Relaxed structures: Al5Zn

In Al5Zn, every Zn atom was replaced by Ag or Cd. Each began in the structure of Al5Zn, and the atoms and the lattice relaxed within its symmetry.

Al5Zn (Pmma), relaxed in r2SCAN (our DFT code):
{"group": "Pmma", "cell": {"a": 8.823, "b": 2.798, "c": 7.697}, "sites": [["Al", "2a", 0, 0, 0], ["Al", "2e", 0.25, 0, 0.4521], ["Al", "2f", 0.25, 0.5, 0.126], ["Al", "4j", 0.0139, 0.5, 0.6743], ["Zn", "2e", 0.25, 0, 0.8045]]}

Al5Zn (Pmma), relaxed in PBEsol (our DFT code):
{"group": "Pmma", "cell": {"a": 8.858, "b": 2.813, "c": 7.718}, "sites": [["Al", "2a", 0, 0, 0], ["Al", "2e", 0.25, 0, 0.4507], ["Al", "2f", 0.25, 0.5, 0.1246], ["Al", "4j", 0.0142, 0.5, 0.6741], ["Zn", "2e", 0.25, 0, 0.803]]}

Al5Zn (Pmma), relaxed in r2SCAN+SOC (our DFT code):
{"group": "Pmma", "cell": {"a": 8.823, "b": 2.798, "c": 7.697}, "sites": [["Al", "2a", 0, 0, 0], ["Al", "2e", 0.25, 0, 0.4521], ["Al", "2f", 0.25, 0.5, 0.1261], ["Al", "4j", 0.0139, 0.5, 0.6743], ["Zn", "2e", 0.25, 0, 0.8046]]}

Al5Zn (Pmma), relaxed in r2SCAN-L (VASP):
{"group": "Pmma", "cell": {"a": 8.8, "b": 2.786, "c": 7.675}, "sites": [["Al", "2a", 0, 0, 0], ["Al", "2e", 0.25, 0, 0.4494], ["Al", "2f", 0.25, 0.5, 0.125], ["Al", "4j", 0.0124, 0.5, 0.6739], ["Zn", "2e", 0.25, 0, 0.8015]]}

Al5Ag (Pmma), relaxed in PBEsol (our DFT code):
{"group": "Pmma", "cell": {"a": 8.946, "b": 2.873, "c": 7.699}, "sites": [["Ag", "2e", 0.25, 0, 0.7913], ["Al", "2a", 0, 0, 0], ["Al", "2e", 0.25, 0, 0.4422], ["Al", "2f", 0.25, 0.5, 0.1158], ["Al", "4j", 0.0083, 0.5, 0.6764]]}

Al5Ag (Pmma), relaxed in r2SCAN+SOC (our DFT code):
{"group": "Pmma", "cell": {"a": 8.917, "b": 2.858, "c": 7.719}, "sites": [["Ag", "2e", 0.25, 0, 0.7935], ["Al", "2a", 0, 0, 0], ["Al", "2e", 0.25, 0, 0.4445], ["Al", "2f", 0.25, 0.5, 0.1198], ["Al", "4j", 0.007, 0.5, 0.6759]]}

Al5Ag (Pmma), relaxed in r2SCAN-L (VASP):
{"group": "Pmma", "cell": {"a": 8.973, "b": 2.851, "c": 7.676}, "sites": [["Ag", "2e", 0.25, 0, 0.7884], ["Al", "2a", 0, 0, 0], ["Al", "2e", 0.25, 0, 0.4384], ["Al", "2f", 0.25, 0.5, 0.1161], ["Al", "4j", 0.0035, 0.5, 0.6772]]}

Al5Cd (Pmma), unstable to distortion according to a learned potential, relaxed in PBEsol (our DFT code):
{"group": "Pmma", "cell": {"a": 9.195, "b": 2.883, "c": 7.936}, "sites": [["Al", "2a", 0, 0, 0], ["Al", "2e", 0.25, 0, 0.4314], ["Al", "2f", 0.25, 0.5, 0.1179], ["Al", "4j", 0.0042, 0.5, 0.3266], ["Cd", "2e", 0.25, 0, 0.7837]]}

Al5Cd (Pmma), unstable to distortion according to a learned potential, relaxed in r2SCAN+SOC (our DFT code):
{"group": "Pmma", "cell": {"a": 9.193, "b": 2.872, "c": 7.923}, "sites": [["Al", "2a", 0, 0, 0], ["Al", "2e", 0.25, 0, 0.4303], ["Al", "2f", 0.25, 0.5, 0.1185], ["Al", "4j", 0.0053, 0.5, 0.3261], ["Cd", "2e", 0.25, 0, 0.7838]]}

Al5Cd (Pmma), unstable to distortion according to a learned potential, relaxed in r2SCAN-L (VASP):
{"group": "Pmma", "cell": {"a": 9.261, "b": 2.874, "c": 7.905}, "sites": [["Al", "2a", 0, 0, 0], ["Al", "2e", 0.25, 0, 0.4185], ["Al", "2f", 0.25, 0.5, 0.1105], ["Al", "4j", 0.0108, 0.5, 0.3237], ["Cd", "2e", 0.25, 0, 0.7738]]}

Al5Cd (Pmma), held on the lattice of Al5Zn, relaxed in r2SCAN (our DFT code):
{"group": "Pmma", "cell": {"a": 8.825, "b": 2.798, "c": 7.695}, "sites": [["Al", "2a", 0, 0, 0], ["Al", "2e", 0.25, 0, 0.4378], ["Al", "2f", 0.25, 0.5, 0.1236], ["Al", "4j", 0.002, 0.5, 0.3275], ["Cd", "2e", 0.25, 0, 0.79]]}

Al5Cd (Pmma), held on the lattice of Al5Zn, relaxed in PBEsol (our DFT code):
{"group": "Pmma", "cell": {"a": 8.857, "b": 2.813, "c": 7.72}, "sites": [["Al", "2a", 0, 0, 0], ["Al", "2e", 0.25, 0, 0.4369], ["Al", "2f", 0.25, 0.5, 0.1217], ["Al", "4j", 0.0017, 0.5, 0.3276], ["Cd", "2e", 0.25, 0, 0.7885]]}

Al5Cd (Pmma), held on the lattice of Al5Zn, relaxed in r2SCAN+SOC (our DFT code):
{"group": "Pmma", "cell": {"a": 8.822, "b": 2.798, "c": 7.697}, "sites": [["Al", "2a", 0, 0, 0], ["Al", "2e", 0.25, 0, 0.438], ["Al", "2f", 0.25, 0.5, 0.1237], ["Al", "4j", 0.0018, 0.5, 0.3276], ["Cd", "2e", 0.25, 0, 0.7901]]}

Al5Cd (Pmma), held on the lattice of Al5Zn, relaxed in r2SCAN-L (VASP):
{"group": "Pmma", "cell": {"a": 8.802, "b": 2.787, "c": 7.675}, "sites": [["Al", "2a", 0, 0, 0], ["Al", "2e", 0.25, 0, 0.4325], ["Al", "2f", 0.25, 0.5, 0.1208], ["Al", "4j", 0.0045, 0.5, 0.3273], ["Cd", "2e", 0.25, 0, 0.7856]]}
